Relaxed structures: MoPt3

One point defect at a time was put into MoPt3: Pt-on-Mo antisite; Pt vacancy (next to 12 Pt). The perfect cell has 36 atoms. Its lattice was held, and the atoms relaxed.

A neutral Pt-on-Mo antisite in MoPt3 (P4/mmm), 36-atom cell, relaxed in r2SCAN:
{"group": "P4/mmm", "cell": {"a": 8.264, "c": 8.014}, "sites": [["Mo", "4j", 0.3336, 0.3336, 0], ["Mo", "4l", 0, 0.3399, 0], ["Pt", "1a", 0, 0, 0], ["Pt", "1b", 0, 0, 0.5], ["Pt", "2h", 0.5, 0.5, 0.2427], ["Pt", "4k", 0.3318, 0.3318, 0.5], ["Pt", "4m", 0, 0.3346, 0.5], ["Pt", "8r", 0.1674, 0.1674, 0.2409], ["Pt", "8t", 0.1673, 0.5, 0.2379]]}

A neutral Pt-on-Mo antisite in MoPt3 (P4/mmm), 36-atom cell, relaxed in PBEsol:
{"group": "P4/mmm", "cell": {"a": 8.225, "c": 7.95}, "sites": [["Mo", "4j", 0.3335, 0.3335, 0], ["Mo", "4l", 0, 0.3378, 0], ["Pt", "1a", 0, 0, 0], ["Pt", "1b", 0, 0, 0.5], ["Pt", "2h", 0.5, 0.5, 0.2428], ["Pt", "4k", 0.3319, 0.3319, 0.5], ["Pt", "4m", 0, 0.3348, 0.5], ["Pt", "8r", 0.1675, 0.1675, 0.242], ["Pt", "8t", 0.167, 0.5, 0.238]]}

A neutral Pt vacancy (next to 12 Pt) in MoPt3 (P4/mmm), 36-atom cell, relaxed in r2SCAN:
{"group": "P4/mmm", "cell": {"a": 8.264, "c": 8.014}, "sites": [["Mo", "1a", 0, 0, 0], ["Mo", "4j", 0.3322, 0.3322, 0], ["Mo", "4l", 0, 0.3337, 0], ["Pt", "2h", 0.5, 0.5, 0.2374], ["Pt", "4k", 0.332, 0.332, 0.5], ["Pt", "4m", 0, 0.3248, 0.5], ["Pt", "8r", 0.1658, 0.1658, 0.2419], ["Pt", "8t", 0.1659, 0.5, 0.241]]}

A neutral Pt vacancy (next to 12 Pt) in MoPt3 (P4/mmm), 36-atom cell, relaxed in PBEsol:
{"group": "P4/mmm", "cell": {"a": 8.225, "c": 7.95}, "sites": [["Mo", "1a", 0, 0, 0], ["Mo", "4j", 0.3323, 0.3323, 0], ["Mo", "4l", 0, 0.3336, 0], ["Pt", "2h", 0.5, 0.5, 0.238], ["Pt", "4k", 0.3322, 0.3322, 0.5], ["Pt", "4m", 0, 0.3255, 0.5], ["Pt", "8r", 0.1658, 0.1658, 0.2423], ["Pt", "8t", 0.1659, 0.5, 0.2416]]}
